Relaxed structures: Sc2Zn

Films of Sc2Zn with (100) faces were cut to different thicknesses. Each has the bulk's composition, and bare surfaces. The in-plane lattice was held at the bulk's, and all atoms relaxed.

Sc2Zn (Pnma), relaxed in PBEsol (Quantum ESPRESSO):
{"group": "Pnma", "cell": {"a": 6.14, "b": 4.636, "c": 8.324}, "sites": [["Sc", "4c", 0.0188, 0.25, 0.7989], ["Sc", "4c", 0.1767, 0.25, 0.4261], ["Zn", "4c", 0.2271, 0.25, 0.0998]]}

The (100) surface of Sc2Zn (Pnma), 6.1 Å film, relaxed in r2SCAN (VASP):
12
Lattice="4.704 0 0 0 8.3961 0 0 0 18.9089" pbc="T T F"
Sc 1.176 6.508 6.558
Sc 1.176 3.288 7.409
Zn 1.176 0.631 7.746
Zn 3.528 5.044 7.735
Sc 3.528 7.813 8.438
Sc 3.528 2.641 9.43
Sc 1.176 5.755 9.479
Sc 1.176 0.583 10.471
Zn 1.176 3.352 11.174
Zn 3.528 7.765 11.162
Sc 3.528 5.108 11.499
Sc 3.528 1.889 12.351

The (100) surface of Sc2Zn (Pnma), 6.1 Å film, relaxed in PBEsol (Quantum ESPRESSO):
12
Lattice="4.6362 0 0 0 8.3245 0 0 0 18.9089" pbc="T T F"
Sc 1.159 6.462 6.623
Sc 1.159 3.341 7.456
Zn 1.159 0.677 7.757
Zn 3.477 5.022 7.807
Sc 3.477 7.737 8.483
Sc 3.477 2.59 9.407
Sc 1.159 5.735 9.502
Sc 1.159 0.587 10.426
Zn 1.159 3.303 11.102
Zn 3.477 7.648 11.152
Sc 3.477 4.983 11.453
Sc 3.477 1.862 12.286

The (100) surface of Sc2Zn (Pnma), 9.2 Å film, relaxed in r2SCAN (VASP):
18
Lattice="4.704 0 0 0 8.3961 0 0 0 21.9789" pbc="T T F"
Sc 1.176 6.633 6.574
Sc 1.176 3.421 7.514
Zn 1.176 0.739 7.82
Zn 3.528 5.138 7.75
Sc 3.528 7.887 8.454
Sc 3.528 2.557 9.302
Sc 1.176 5.87 9.482
Sc 1.176 0.671 10.523
Zn 1.176 3.396 10.778
Zn 3.528 7.594 11.201
Sc 3.528 4.869 11.456
Sc 3.528 1.672 12.497
Sc 1.176 6.755 12.677
Sc 1.176 3.689 13.525
Zn 1.176 0.94 14.228
Zn 3.528 4.937 14.159
Sc 3.528 7.619 14.465
Sc 3.528 2.435 15.405

The (100) surface of Sc2Zn (Pnma), 9.2 Å film, relaxed in PBEsol (Quantum ESPRESSO):
18
Lattice="4.6362 0 0 0 8.3245 0 0 0 21.9789" pbc="T T F"
Sc 1.159 6.585 6.651
Sc 1.159 3.436 7.564
Zn 3.477 5.096 7.827
Zn 1.159 0.762 7.86
Sc 3.477 7.8 8.516
Sc 3.477 2.517 9.311
Sc 1.159 5.822 9.521
Sc 1.159 0.642 10.536
Zn 1.159 3.343 10.755
Zn 3.477 7.506 11.224
Sc 3.477 4.804 11.443
Sc 3.477 1.659 12.458
Sc 1.159 6.679 12.668
Sc 1.159 3.637 13.463
Zn 3.477 4.924 14.119
Zn 1.159 0.933 14.152
Sc 3.477 7.598 14.415
Sc 3.477 2.423 15.328

The (100) surface of Sc2Zn (Pnma), 12.3 Å film, relaxed in r2SCAN (VASP):
24
Lattice="4.704 0 0 0 8.3961 0 0 0 25.049" pbc="T T F"
Sc 1.176 6.651 6.55
Sc 1.176 3.434 7.457
Zn 3.528 5.147 7.703
Zn 1.176 0.758 7.816
Sc 3.528 7.899 8.436
Sc 3.528 2.579 9.256
Sc 1.176 5.865 9.463
Sc 1.176 0.67 10.547
Zn 1.176 3.409 10.796
Zn 3.528 7.559 11.176
Sc 3.528 4.833 11.484
Sc 3.528 1.698 12.425
Sc 1.176 6.698 12.624
Sc 1.176 3.563 13.565
Zn 1.176 0.837 13.873
Zn 3.528 4.987 14.253
Sc 3.528 7.726 14.502
Sc 3.528 2.531 15.586
Sc 1.176 5.818 15.793
Sc 1.176 0.497 16.613
Zn 3.528 7.639 17.233
Zn 1.176 3.249 17.346
Sc 3.528 4.962 17.592
Sc 3.528 1.745 18.499

The (100) surface of Sc2Zn (Pnma), 12.3 Å film, relaxed in PBEsol (Quantum ESPRESSO):
24
Lattice="4.6362 0 0 0 8.3245 0 0 0 25.049" pbc="T T F"
Sc 1.159 6.598 6.647
Sc 1.159 3.445 7.539
Zn 3.477 5.105 7.81
Zn 1.159 0.775 7.871
Sc 3.477 7.814 8.516
Sc 3.477 2.543 9.299
Sc 1.159 5.821 9.521
Sc 1.159 0.657 10.576
Zn 1.159 3.361 10.81
Zn 3.477 7.485 11.21
Sc 3.477 4.778 11.495
Sc 3.477 1.694 12.416
Sc 1.159 6.631 12.633
Sc 1.159 3.546 13.554
Zn 1.159 0.839 13.839
Zn 3.477 4.963 14.239
Sc 3.477 7.668 14.473
Sc 3.477 2.504 15.528
Sc 1.159 5.781 15.75
Sc 1.159 0.51 16.533
Zn 1.159 3.22 17.239
Zn 3.477 7.55 17.178
Sc 3.477 4.879 17.51
Sc 3.477 1.727 18.402
